Relaxed structures: BiSbAs2

In BiSbAs2, a fraction x of the As atoms was replaced by P. Every composition used one cell of 8 atoms with 4 of these sites, and the atoms and the lattice relaxed.

BiSbAs2 (Pm), relaxed in r2SCAN (VASP):
{"group": "Pm", "cell": {"a": 4.46, "b": 4.127, "c": 6.081, "beta": 95.99}, "sites": [["As", "1a", 0.9172, 0, 0.5301], ["As", "1b", 0.4343, 0.5, 0.045], ["Bi", "1a", 0.0051, 0, 0.9985], ["Sb", "1b", 0.5125, 0.5, 0.492]]}

BiSbAs2 (Pm), relaxed in PBEsol (VASP):
{"group": "Pm", "cell": {"a": 4.274, "b": 4.127, "c": 5.952, "beta": 92.97}, "sites": [["As", "1a", 0.9288, 0, 0.5267], ["As", "1b", 0.4439, 0.5, 0.0394], ["Bi", "1a", 0.9944, 0, 0.0022], ["Sb", "1b", 0.5021, 0.5, 0.4973]]}

Bi2Sb2As3P (Cm), relaxed in PBEsol (VASP):
{"group": "Cm", "cell": {"a": 8.528, "b": 8.184, "c": 7.097, "beta": 123.97}, "sites": [["As", "2a", 0.202, 0.5, 0.4721], ["As", "4b", 0.2041, 0.2483, 0.963], ["Bi", "2a", 0.4937, 0, 0.9906], ["Bi", "2a", 0.4989, 0.5, 0.008], ["P", "2a", 0.1939, 0, 0.4742], ["Sb", "4b", 0.0033, 0.2437, 0.499]]}

BiSbAsP (P1), relaxed in PBEsol (VASP):
8
Lattice="-4.214 4.0664 -0.0573 -4.2134 -4.0657 -0.061 3.8374 0.0024 5.9034" pbc="T T T"
Bi -4.221 -0.033 0.008
P -2.373 -2.045 0.196
As -2.344 2.046 0.203
Sb -2.287 -2.081 2.822
Sb -2.274 2.083 2.928
P -4.758 0.01 3.004
As -0.474 -0.006 3.078
Bi -0.404 -4.03 5.807

Bi2Sb2AsP3 (Cm), relaxed in PBEsol (VASP):
{"group": "Cm", "cell": {"a": 8.321, "b": 8.073, "c": 6.991, "beta": 123.66}, "sites": [["As", "2a", 0.2054, 0, 0.4727], ["Bi", "2a", 0.4932, 0.5, 0.9868], ["Bi", "2a", 0.4988, 0, 0.0041], ["P", "2a", 0.1993, 0.5, 0.4755], ["P", "4b", 0.2001, 0.2514, 0.957], ["Sb", "4b", 0.0033, 0.2556, 0.5078]]}

BiSbP2 (Pm), relaxed in r2SCAN (VASP):
{"group": "Pm", "cell": {"a": 4.283, "b": 4.012, "c": 5.876, "beta": 94.93}, "sites": [["Bi", "1a", 0.004, 0, 0.9995], ["P", "1a", 0.9161, 0, 0.5281], ["P", "1b", 0.4364, 0.5, 0.0465], ["Sb", "1b", 0.5126, 0.5, 0.4914]]}

BiSbP2 (Pm), relaxed in PBEsol (VASP):
{"group": "Pm", "cell": {"a": 4.128, "b": 4.0, "c": 5.76, "beta": 92.51}, "sites": [["Bi", "1a", 0.9936, 0, 0.0028], ["P", "1a", 0.9274, 0, 0.5257], ["P", "1b", 0.4457, 0.5, 0.0406], ["Sb", "1b", 0.5024, 0.5, 0.4965]]}
